Computed properties of TaCo2Al (P4/mmm)

TaCo2Al was modelled from NbCo2Al (P4/mmm; itself made from RuAl by substitution) by replacing Nb by Ta.

How was it computed?
VASP relaxed the cell in PBE, with PBE PAW potentials (Al, Co, Ta_pv), a 450 eV cutoff, Gaussian smearing of 0.1 eV. A copy was also relaxed with the machine-learned potential MACE-MPA-0.

Computing times, on virtual CPUs of a shared server
Method | k-points | One run
PBE (VASP) | 14×14×6 | not given
r2SCAN (Quantum ESPRESSO) | 14×14×6 | 12 min on 6 CPUs
MACE-MPA-0 | n/a | under 1 s on 1 CPU
One run is the wall time to compute the 4-atom cell from scratch, at fixed geometry with those k-points, plus any analysis of its bands, orbitals and charges, which differs between methods.

The density of states is a broadened average over interpolated bands, and can be 20% or more from the value at the Fermi level itself. The properties listed below are for a state with no moment on Co. The Fermi velocity is from interpolated bands, which at times puts it 10 to 20% too low.

Where are the atoms?
Tetragonal, P4/mmm (No. 123), with a = 2.807 Å, c = 6.542 Å
Al 1b (0, 0, 1/2)
Co 2h (1/2, 1/2, 0.273)
Ta 1a (0, 0, 0)

What does the calculation predict?
Property | Method and value
Formation energy (eV/atom) | PBE gives −0.389, MACE-MPA-0 gives −0.402
Volume per atom (Å³) | PBE gives 12.89, MACE-MPA-0 gives 12.99
Bulk modulus (GPa) | MACE-MPA-0 gives 207
Density of states at E_F (states/eV per atom) | PBE gives 0.74
Highest phonon at Γ (cm⁻¹) | PBE gives 335, MACE-MPA-0 gives 311
Mean Fermi velocity (10⁵ m/s) | PBE gives 3.6

It has no band gap in PBE, and the states at the Fermi level are mainly Co d and Ta d.

What is known of its stability?
At 0 K, PBE finds no imaginary vibration at the zone centre.